Relaxed structures: MgAl2O4

In MgAl2O4, one Mg atom in 4 was replaced by Na or Sb. All runs used one cell of 28 atoms, in which the atoms and the lattice relaxed.

MgAl2O4 (I41/amd), relaxed in PBE (VASP):
{"group": "I4_1/amd", "origin": 2, "cell": {"a": 5.774, "c": 8.165}, "sites": [["Al", "8d", 0, 0, 0.5], ["Mg", "4a", 0, 0.25, 0.875], ["O", "16h", 0, 0.027, 0.2635]]}

Na substituting for Mg in MgAl2O4 (I41/amd), 1 in 4, spin-polarized, relaxed in PBE (VASP):
{"group": "P-4m2", "cell": {"a": 5.816, "c": 8.233}, "sites": [["Al", "4j", 0, 0.2462, 0.3724], ["Al", "4k", 0.2477, 0.5, 0.1221], ["Mg", "1a", 0, 0, 0], ["Mg", "2g", 0, 0.5, 0.7487], ["Na", "1c", 0.5, 0.5, 0.5], ["O", "4j", 0, 0.2223, 0.6112], ["O", "4j", 0, 0.275, 0.1338], ["O", "4k", 0.2064, 0.5, 0.3511], ["O", "4k", 0.2781, 0.5, 0.888]]}

Sb substituting for Mg in MgAl2O4 (I41/amd), 1 in 4, spin-polarized, relaxed in PBE (VASP):
{"group": "P-4m2", "cell": {"a": 5.834, "c": 8.46}, "sites": [["Al", "4j", 0, 0.244, 0.3663], ["Al", "4k", 0.2458, 0.5, 0.1157], ["Mg", "1a", 0, 0, 0], ["Mg", "2g", 0, 0.5, 0.7493], ["O", "4j", 0, 0.2221, 0.6102], ["O", "4j", 0, 0.2734, 0.1318], ["O", "4k", 0.2066, 0.5, 0.3386], ["O", "4k", 0.2772, 0.5, 0.8903], ["Sb", "1c", 0.5, 0.5, 0.5]]}
